Relaxed structures: MgMn4O6

One point defect at a time was put into MgMn4O6: O vacancy (site 3 of 3); O interstitial; F interstitial. The perfect cell has 33 atoms. Its lattice was held, and the atoms relaxed.

A neutral O vacancy (site 3 of 3) in MgMn4O6 (P-1), 33-atom cell, spin-polarized, relaxed in PBEsol:
32
Lattice="-0.2401 3.5831 4.97 -0.1811 5.9556 -4.9744 -7.2317 -4.6773 -0.0104" pbc="T T T"
Mn -2.664 4.532 -4.717
O -5.816 1.607 -3.99
O -3.64 3.146 -3.851
O -1.336 4.413 -3.436
Mn -0.399 6.132 -3.256
Mg -5.141 2.931 -2.569
Mg -0.122 2.98 -2.487
Mn -4.725 -0.159 -1.703
Mn -2.585 4.617 -1.647
O -3.858 1.636 -1.547
O -1.569 6.321 -1.513
O -6.553 -0.284 -1.069
O -6.457 2.999 -1.115
O -1.57 2.995 -1.084
Mn -2.491 1.53 -0.283
Mn -7.412 1.563 -0.265
Mn -0.195 3.3 0.269
Mn -5.093 3.383 0.282
O -3.364 0.419 1.026
O -1.104 5.157 1.032
O -1.129 1.84 1.068
O -6.12 1.881 1.11
O -6.079 -1.465 1.534
Mn -2.975 5.025 1.543
O -3.728 3.237 1.557
Mn -5.149 0.291 1.78
Mg -2.555 1.816 2.483
Mn -7.236 -1.311 3.277
O -6.355 0.46 3.475
O -4.032 1.75 3.847
O -1.826 3.233 3.93
Mn -4.952 0.333 4.674

A neutral O interstitial in MgMn4O6 (P-1), 33-atom cell, spin-polarized, relaxed in PBEsol:
34
Lattice="-0.2401 3.5831 4.97 -0.1811 5.9556 -4.9744 -7.2317 -4.6773 -0.0104" pbc="T T T"
O -6.594 1.881 -4.838
Mn -2.69 4.524 -4.622
O -3.744 3.02 -3.911
O -1.326 4.399 -3.373
Mn -0.335 6.208 -3.207
O -5.758 0.997 -2.828
Mg -7.314 -1.681 -2.455
Mg -5.029 2.929 -2.37
Mn -4.794 -0.144 -1.79
Mn -2.494 4.556 -1.663
O -1.575 6.301 -1.483
O -3.693 1.574 -1.447
O -6.526 3.025 -1.021
O -1.435 2.97 -0.987
O -4.29 4.449 -0.959
O -6.318 -0.341 -0.669
Mn -2.377 1.474 -0.198
Mn -7.476 1.613 -0.206
Mn -5.206 3.418 0.349
Mn -0.199 3.27 0.461
O -3.325 0.4 1.09
O -6.127 1.976 1.107
O -1.095 5.172 1.102
O -1.184 1.878 1.248
Mn -5.226 0.197 1.324
O -3.798 3.248 1.601
O -6.102 -1.616 1.716
Mn -2.913 5.025 1.717
Mg -2.608 1.827 2.584
O -6.19 0.517 3.088
Mn -7.098 -1.186 3.43
O -4.084 1.938 3.937
O -1.78 3.194 3.995
Mn -5.071 0.42 4.537

A neutral F interstitial in MgMn4O6 (P-1), 33-atom cell, spin-polarized, relaxed in PBEsol:
34
Lattice="-0.2401 3.5831 4.97 -0.1811 5.9556 -4.9744 -7.2317 -4.6773 -0.0104" pbc="T T T"
Mn -2.68 4.554 -4.629
O -3.657 2.973 -4.005
O -1.338 4.382 -3.368
Mn -0.416 6.16 -3.136
O -5.723 1.009 -3.02
Mg -5.048 2.92 -2.507
Mn -4.823 -0.081 -1.88
Mn -2.498 4.546 -1.637
O -3.731 1.612 -1.454
O -1.689 6.345 -1.431
O -1.445 2.929 -1.054
O -6.528 3.016 -1.108
O -4.354 4.496 -1
O -6.452 -0.347 -0.939
Mn -7.482 1.594 -0.268
Mn -2.389 1.516 -0.188
F -6.468 -3.952 0.087
Mn -7.38 -1.418 0.337
Mn -5.203 3.356 0.27
O -6.102 1.904 1.002
O -3.272 0.437 1.112
O -1.051 5.151 1.078
Mn -5.151 0.176 1.341
O -1.162 1.949 1.255
O -5.978 -1.617 1.502
O -3.79 3.268 1.542
Mn -2.85 5.028 1.765
Mg -7.488 1.897 2.481
Mg -2.629 1.881 2.575
O -6.066 0.506 3.04
Mn -7.235 -1.245 3.212
O -4.121 2.085 3.968
O -1.81 3.248 3.979
Mn -4.847 0.381 4.366
